Relaxed structures: InGaAlSb3

Shear strain was applied to InGaAlSb3 between [1-100] and [0001]. The strain is the decrease of the right angle between them, in hundredths of a radian. Indices refer to the conventional cell of the ordered crystal (P3m1). Only the atoms relaxed in the strained cells.

InGaAlSb3 (P3m1), +2.25% shear strain between [1-100] and [0001], relaxed in PBE (VASP):
{"group": "Cm", "cell": {"a": 7.79, "b": 4.497, "c": 11.034, "beta": 91.29}, "sites": [["Al", "2a", 0.3316, 0, 0.3393], ["Ga", "2a", 0.1668, 0.5, 0.6615], ["In", "2a", 0.4988, 0.5, 0.9979], ["Sb", "2a", 0.0016, 0, 0.7391], ["Sb", "2a", 0.1665, 0.5, 0.4166], ["Sb", "2a", 0.3347, 0, 0.0956]]}

InGaAlSb3 (P3m1), +4.5% shear strain between [1-100] and [0001], relaxed in PBE (VASP):
{"group": "Cm", "cell": {"a": 7.791, "b": 4.497, "c": 11.036, "beta": 92.58}, "sites": [["Al", "2a", 0.3303, 0, 0.3392], ["Ga", "2a", 0.1673, 0.5, 0.6616], ["In", "2a", 0.4973, 0.5, 0.9979], ["Sb", "2a", 0.0034, 0, 0.7392], ["Sb", "2a", 0.1665, 0.5, 0.4165], ["Sb", "2a", 0.3352, 0, 0.0956]]}

InGaAlSb3 (P3m1), +6.75% shear strain between [1-100] and [0001], relaxed in PBE (VASP) (doubtful):
{"group": "Cm", "cell": {"a": 7.794, "b": 4.497, "c": 11.04, "beta": 93.87}, "sites": [["Al", "2a", 0.329, 0, 0.3391], ["Ga", "2a", 0.1676, 0.5, 0.6616], ["In", "2a", 0.4959, 0.5, 0.9979], ["Sb", "2a", 0.0051, 0, 0.7393], ["Sb", "2a", 0.1666, 0.5, 0.4165], ["Sb", "2a", 0.3359, 0, 0.0956]]}
